Relaxed structures: Fe3Si

In Fe3Si, every Fe atom was replaced by V, Cr, Mn or Ru. Each began in the structure of Fe3Si, and the atoms and the lattice relaxed within its symmetry.

V3Si (Fm-3m), unstable to distortion according to a learned potential, relaxed in PBE (Quantum ESPRESSO):
{"group": "Fm-3m", "cell": {"a": 5.922}, "sites": [["Si", "4a", 0, 0, 0], ["V", "4b", 0, 0, 0.5], ["V", "8c", 0.25, 0.25, 0.25]]}

Cr3Si (Fm-3m), spin-polarized, relaxed in PBE (Quantum ESPRESSO) (doubtful):
{"group": "Fm-3m", "cell": {"a": 5.734}, "sites": [["Cr", "4b", 0, 0, 0.5], ["Cr", "8c", 0.25, 0.25, 0.25], ["Si", "4a", 0, 0, 0]]}

Cr3Si (Fm-3m), spin-polarized, relaxed in r2SCAN (VASP) (doubtful):
{"group": "Fm-3m", "cell": {"a": 5.792}, "sites": [["Cr", "4b", 0, 0, 0.5], ["Cr", "8c", 0.25, 0.25, 0.25], ["Si", "4a", 0, 0, 0]]}

Ru3Si (Fm-3m), held on the lattice of Fe3Si, relaxed in PBE (Quantum ESPRESSO):
{"group": "Fm-3m", "cell": {"a": 5.602}, "sites": [["Ru", "4b", 0, 0, 0.5], ["Ru", "8c", 0.25, 0.25, 0.25], ["Si", "4a", 0, 0, 0]]}
